HfTaTi2Bi2 (I4mm)

HfTaTi2Bi2 was modelled from HfZrTi2Bi2 (I4mm) by replacing Zr by Ta.

How was it computed?
The geometry is from r2SCAN (VASP, 450 eV cutoff) under symmetry constraints. Single-point runs followed with OFR2 (VASP). Values from PBEsol (VASP) and the machine-learned potential PET-OMAD-S follow a separate relaxation.

Computing times, on virtual CPUs of a shared Intel Xeon server
Method | k-points | One run
r2SCAN (VASP) | 9×9×9 | not given
r2SCAN (GPAW) | 9×9×9 | 7.3 min on 8 CPUs
PBEsol (VASP) | 9×9×9 | not given
OFR2 (VASP) | 9×9×9 | not given
revTPSS (VASP) | 9×9×9 | not given
PET-OMAD-S | n/a | under 1 s on 1 CPU
One run is the wall time to compute the 6-atom cell from scratch, at fixed geometry with those k-points, plus any analysis of its bands, orbitals and charges, which differs between methods.

The cell's proportions changed by 26% as it relaxed. OFR2 is an orbital-free form of r2SCAN, made for metals, which takes the density's Laplacian in place of the kinetic energy density. The density of states is a broadened average over interpolated bands, and can be 20% or more from the value at the Fermi level itself.

Where are the atoms?
The crystal is tetragonal (I4mm). Its primitive cell in extended XYZ format, in Å:
6
Lattice="-4.4178 0 0 0 4.4178 0 2.2089 -2.2089 -6.8233" pbc="T T T"
Ti -2.209 0 -4.31
Ti 0 2.209 -4.31
Ta -2.209 2.209 -2.695
Hf -2.209 2.209 -6.156
Bi 0 0 -6.398
Bi 0 0 -2.334

What is known of its stability?
At 0 K, PET-OMAD-S finds no imaginary vibration in a supercell of 24 atoms.

What does the calculation predict?
Formation energy (eV/atom): r2SCAN gives −0.026, PBEsol gives −0.018, PET-OMAD-S gives −0.009
Volume per atom (Å³): r2SCAN gives 22.19, PBEsol gives 21.45, PET-OMAD-S gives 21.55
Bulk modulus (GPa): PET-OMAD-S gives 81
Density of states at E_F (states/eV per atom): r2SCAN gives 0.59, PBEsol gives 0.82, OFR2 gives 0.70

It has no band gap in r2SCAN, and the states at the Fermi level are mainly Ti d, Hf d and Ta d.